Magnetic moments of Ag6Cr2GeF18 (P321)

The starting structure is that of Na2GeF6 (P321), with the Ge on one of its sites replaced by Cr, and Na replaced by Ag.

VASP relaxed the atoms and the lattice in PBE+U, with PBE PAW potentials (F, Cr_pv, Ge_d, Ag), a 520 eV cutoff, Gaussian smearing of 0.05 eV, U = 3.7 eV on Cr d and 3×3×4 k-points along the computed cell's own vectors. r2SCAN was run once at that geometry, with no U, from the same starting spins. Its potential for Cr has the 3p shell in the core. The spins are collinear and spin–orbit coupling is left out, so no moment has an orbital part. An atom's moment is the part within a sphere round it, so the atoms' moments needn't add up to the cell's. In a test, such moments on V to Ni lay typically 0.2 to 0.4 μB from measured ordered moments. In a test, a search of spin orders like the one below ended with antiparallel spins for three in four known antiferromagnets, and with parallel ones for seven in eight ferromagnets.

Computing times, on virtual CPUs of a shared Intel Xeon server
Method | k-points | Work | Runs | Total CPU time
PBE+U (VASP) | 3×3×4 | 1 cell of 27 atoms, relaxed | 5 | 5.9 h
r2SCAN (VASP) | 3×3×4 | 1 cell of 27 atoms, fixed geometry | 1 | 2.9 h
A total includes any relaxation, mostly from another method's geometry, and further runs for band edges, spin states, other properties or references, whose cells and meshes can differ.

In a metal, r2SCAN tends to overstate moments. The PBE+U formation energy is against the pure elements, each relaxed by the same method but with no U on Cr. It includes the fitted corrections of Wang et al. (2021) that the Materials Project uses: −0.462 eV for each F and −1.999 eV for each Cr. In a test on known compounds, such values lay typically 0.05 eV per atom from measured enthalpies, and over 0.18 in one case of ten. It doesn't show whether the crystal is stable against other compounds.

The crystal is trigonal (P321). Its 27-atom cell in fractional coordinates:
a, b, c = 9.565, 9.565, 5.237 Å; α, β, γ = 90°, 90°, 120°
F 0.082 0.1817 0.7006
F 0.8183 0.9002 0.7006
F 0.0998 0.918 0.7006
F 0.9002 0.8183 0.2994
F 0.918 0.0998 0.2994
F 0.1817 0.082 0.2994
F 0.5418 0.3979 0.1955
F 0.6021 0.1439 0.1955
F 0.8561 0.4582 0.1955
F 0.4731 0.2115 0.772
F 0.7885 0.2616 0.772
F 0.7384 0.5269 0.772
F 0.2616 0.7885 0.228
F 0.5269 0.7384 0.228
F 0.2115 0.4731 0.228
F 0.3979 0.5418 0.8045
F 0.4582 0.8561 0.8045
F 0.1439 0.6021 0.8045
Cr 0.6667 0.3333 0.9812
Cr 0.3333 0.6667 0.0188
Ge 0 0 0.5
Ag 0.6051 0.6051 0.5
Ag 0 0.3949 0.5
Ag 0.3949 0 0.5
Ag 0.2911 0.2911 0
Ag 0 0.7089 0
Ag 0.7089 0 0

Spin moments in μB, in the same order of atoms:
PBE+U: −0.01 −0.01 −0.01 −0.01 −0.01 −0.01 −0.05 −0.05 −0.05 −0.04 −0.04 −0.04 −0.04 −0.04 −0.04 −0.05 −0.05 −0.05 2.90 2.90 0.00 −0.22 −0.22 −0.22 −0.21 −0.21 −0.21
r2SCAN: −0.01 −0.01 −0.01 −0.01 −0.01 −0.01 −0.04 −0.04 −0.04 −0.03 −0.03 −0.03 −0.03 −0.03 −0.03 −0.04 −0.04 −0.04 2.76 2.76 0.00 −0.21 −0.21 −0.21 −0.20 −0.20 −0.20

Property | Method and value
Net spin moment of the 27-atom cell | PBE+U gives 4.00 μB, r2SCAN gives 4.00 μB
Formation energy | PBE+U gives −2.134 eV/atom
Volume | PBE+U gives 15.37 Å³ per atom

In PBE+U the state given has parallel spins, and no gap or one of under 0.1 eV. Its spins started with sizes of 4 μB on Cr. The crystal was first relaxed from a start with parallel spins, and one other pattern of signs was then tried at that geometry. The first state is the one given. The other had antiparallel spins that cancel, and lay 71 meV per atom of Cr above it. An order that wasn't tried may lie lower. The relaxation kept the symmetry of the atoms and their starting spins. Any distortions of under 0.02 Å were then averaged out.